Pd3PtSn4 (Pm)

Pd3PtSn4 was modelled from PdSn (Pnma) by replacing 25% of the Pd by Pt in an ordered pattern.

The geometry is from r2SCAN (our DFT code, 500 eV cutoff) under symmetry constraints. Values from PBEsol (our DFT code), the machine-learned potential MACE-MPA-0 and rMS-RPBEl (VASP) follow a separate relaxation.

Computing times, on virtual CPUs of a shared Intel Xeon server
Method | k-points | One run
r2SCAN (our DFT code) | 6×9×6 | 5.3 min on 1 CPU
PBEsol (our DFT code) | 6×9×6 | 3.7 min on 1 CPU
revTPSS (VASP) | 6×9×6 | not given
rMS-RPBEl (VASP) | 6×9×6 | not given
MACE-MPA-0 | n/a | under 1 s on 1 CPU
One run is the wall time to compute the 8-atom cell from scratch, at fixed geometry with those k-points, plus any analysis of its bands, orbitals and charges, which differs between methods.

rMS-RPBEl is a regularised meta-GGA “made simple”, meant for molecules on metals. The density of states is a broadened average over interpolated bands, and can be 20% or more from the value at the Fermi level itself.

data_Pd3PtSn4
_symmetry_space_group_name_H-M 'Pm'
_symmetry_Int_Tables_number 6
_cell_length_a 6.132
_cell_length_b 3.939
_cell_length_c 6.46
_cell_angle_alpha 90
_cell_angle_beta 90.01
_cell_angle_gamma 90
loop_
_atom_site_label
_atom_site_fract_x
_atom_site_fract_y
_atom_site_fract_z
Pt1 0.5086 0 0.6926
Pd1 0.4912 0.5 0.3057
Pd2 0.9918 0.5 0.1925
Pd3 0.0088 0 0.8098
Sn1 0.6928 0 0.0906
Sn2 0.3084 0.5 0.9083
Sn3 0.8051 0.5 0.5913
Sn4 0.1934 0 0.4092

Property | Method and value
Formation energy (eV/atom) | r2SCAN gives −0.525, PBEsol gives −0.574, MACE-MPA-0 gives −0.533, rMS-RPBEl gives −0.589
Volume per atom (Å³) | r2SCAN gives 19.50, PBEsol gives 19.03, MACE-MPA-0 gives 19.98, rMS-RPBEl gives 19.33
Bulk modulus (GPa) | MACE-MPA-0 gives 81
Density of states within 0.4 eV of E_F (states/eV per atom) | r2SCAN gives 0.26, PBEsol gives 0.27, rMS-RPBEl gives 0.26

It has no band gap in r2SCAN, and the states at the Fermi level are mainly Sn p and Pd d.

At 0 K, r2SCAN finds no imaginary vibration at the zone centre. Its r2SCAN energy of mixing from PdSn and PtSn in the Pnma structure is −9 meV/atom.